Orthorhombic Cs2TiSe3 from first principles

This crystal was built from Cs2ZrSe3 (Cmcm) by replacing Zr by Ti.

How was it computed?
The geometry is from HSE06 (our DFT code, 420 eV cutoff) under symmetry constraints. Values from r2SCAN (our DFT code) and the machine-learned potential MACE-MPA-0+D3(BJ) follow a separate relaxation.

Computing times, on virtual CPUs of a shared AMD EPYC server
Method | k-points | One run
HSE06 (our DFT code) | 3×3×3 | 64 s on 2 CPUs
r2SCAN (our DFT code) | 4×4×4 | 1.7 min on 1 CPU
SCAN (VASP) | 4×4×4 | not given
TASK (VASP) | 4×4×4 | not given
DD-r2SCANH (VASP) | 2×2×2 | not given
MACE-MPA-0+D3(BJ) | n/a | under 1 s on 1 CPU
One run is the wall time to compute the 12-atom cell from scratch, at fixed geometry with those k-points, plus any analysis of its bands, orbitals and charges, which differs between methods. One run of DD-r2SCANH (VASP) leaves out the run for its permittivity. Semilocal runs correct the energies, forces and stresses of HSE06 (our DFT code) for a coarse k-mesh, and a single run's time leaves them out.

Where are the atoms?
data_Cs2TiSe3
_symmetry_space_group_name_H-M 'Cmcm'
_symmetry_Int_Tables_number 63
_cell_length_a 13.127
_cell_length_b 9.461
_cell_length_c 6.871
_cell_angle_alpha 90
_cell_angle_beta 90
_cell_angle_gamma 90
loop_
_atom_site_label
_atom_site_fract_x
_atom_site_fract_y
_atom_site_fract_z
Se1 0 0.1733 0.75
Se2 0.3708 0 0
Ti1 0 0.5788 0.25
Cs1 0.1549 0.1634 0.25

Ti has 5 Se at 2.35 to 2.53 Å.

What does the calculation predict?
Property | HSE06 | r2SCAN | MACE-MPA-0+D3(BJ)
Band gap (eV) | 1.86 | 1.23 | n/a
Formation energy (eV/atom) | −1.431 | −1.514 | −1.298
Volume per atom (Å³) | 35.56 | 35.39 | 34.41
Bulk modulus (GPa) | n/a | n/a | 23
Shear modulus (GPa) | n/a | n/a | 6
Debye temperature from elasticity (K) | n/a | n/a | 120

In HSE06 the gap is direct. The hybrid DD-r2SCANH in the program VASP disagrees on the band gap, giving 2.48 eV. PBEsol in our DFT code disagrees on the Debye temperature from elasticity, giving 155 K.

What is known of its stability?
At 0 K, HSE06 finds no imaginary vibration at the zone centre.